Computed properties of Au2SnTe3 (Cmc21)

Au2SnTe3 was derived from Ag2SnTe3 (Cmc21) by replacing Ag by Au.

VASP relaxed the cell in r2SCAN, with PBE PAW potentials (Sn_d, Te, Au), a 500 eV cutoff, Gaussian smearing of 0.1 eV. That geometry also served for SCAN (VASP). A copy was also relaxed with PBEsol (VASP) and the machine-learned potential PET-MAD-S 1.6.

Computing times, on virtual CPUs of a shared AMD EPYC server
Method | k-points | One run
r2SCAN (VASP) | 5×5×4 | not given
r2SCAN (GPAW) | 5×5×4 | 20 min on 8 CPUs
PBEsol (VASP) | 5×5×4 | not given
SCAN (VASP) | 5×5×4 | not given
PET-MAD-S 1.6 | n/a | under 1 s on 1 CPU
One run is the wall time to compute the 12-atom cell from scratch, at fixed geometry with those k-points, plus any analysis of its bands, orbitals and charges, which differs between methods.

The density of states is a broadened average over interpolated bands, and can be 20% or more from the value at the Fermi level itself.

data_Au2SnTe3
_symmetry_space_group_name_H-M 'Cmc21'
_symmetry_Int_Tables_number 36
_cell_length_a 13.478
_cell_length_b 7.794
_cell_length_c 7.437
_cell_angle_alpha 90
_cell_angle_beta 90
_cell_angle_gamma 90
loop_
_atom_site_label
_atom_site_fract_x
_atom_site_fract_y
_atom_site_fract_z
Au1 0.169 0.165 0.0021
Sn1 0 0.3304 0.4786
Te1 0 0.6827 0.3669
Te2 0.1719 0.1618 0.3672

Property | Method and value
Formation energy (eV/atom) | r2SCAN gives −0.077, PBEsol gives −0.021, PET-MAD-S 1.6 gives −0.075
Volume per atom (Å³) | r2SCAN gives 32.55, PBEsol gives 31.83, PET-MAD-S 1.6 gives 32.68
Density of states within 0.4 eV of E_F (states/eV per atom) | r2SCAN gives 0.29, PBEsol gives 0.39, SCAN gives 0.34

It has no band gap in r2SCAN, and the states at the Fermi level are mainly Te p and Au d.

At 0 K, PET-MAD-S 1.6 finds a vibration that is very soft or unstable.